Relaxed structures: YInTeSe

Films of YInTeSe with (11-20) faces were cut to different thicknesses. Each has the bulk's composition, and bare surfaces. The in-plane lattice was held at the bulk's, and all atoms relaxed.

The (11-20) surface of YInTeSe (R3m), 4.2 Å film, relaxed in PBEsol (VASP):
8
Lattice="8.1481 0.0002 0 -2.1568 6.9329 0 0 0 15.0914" pbc="T T F"
Te 4.266 5.441 6.264
Se 1.768 1.508 6.558
In -1.041 3.436 6.577
Y 3.994 0.014 7.116
Y 2.916 3.481 7.975
Se 0.689 4.975 8.533
In -2.119 6.902 8.515
Te 5.345 1.975 8.827

The (11-20) surface of YInTeSe (R3m), 6.3 Å film, relaxed in PBEsol (VASP):
12
Lattice="8.1481 0.0002 0 -2.1568 6.9329 0 0 0 17.1829" pbc="T T F"
In -1.218 5.287 5.99
Te 4.079 4.732 6.135
Se 1.873 1.399 6.595
Y 1.795 6.522 6.712
In 0.262 0.055 8.591
Te 5.527 1.283 8.591
Y 3.016 3.017 8.591
Se 0.782 4.83 8.591
Y 1.795 6.522 10.471
Se 1.873 1.399 10.588
Te 4.079 4.732 11.048
In -1.218 5.287 11.193

The (11-20) surface of YInTeSe (R3m), 8.4 Å film, relaxed in PBEsol (VASP):
16
Lattice="8.1481 0.0002 0 -2.1568 6.9329 0 0 0 19.2743" pbc="T T F"
Te 4.154 5.198 6.278
Se 1.857 1.644 6.525
In 6.995 3.639 6.615
Y 1.804 6.888 6.871
In 0.081 0.007 8.259
Y 2.895 3.399 8.378
Te 5.463 1.719 8.638
Se 0.716 5.238 8.705
Se 1.794 1.771 10.569
Te 4.384 5.185 10.636
Y 1.817 6.865 10.897
In -0.997 3.474 11.015
Y 2.883 3.422 12.404
In 8.074 0.173 12.659
Se 0.779 5.11 12.75
Te 5.232 1.732 12.996
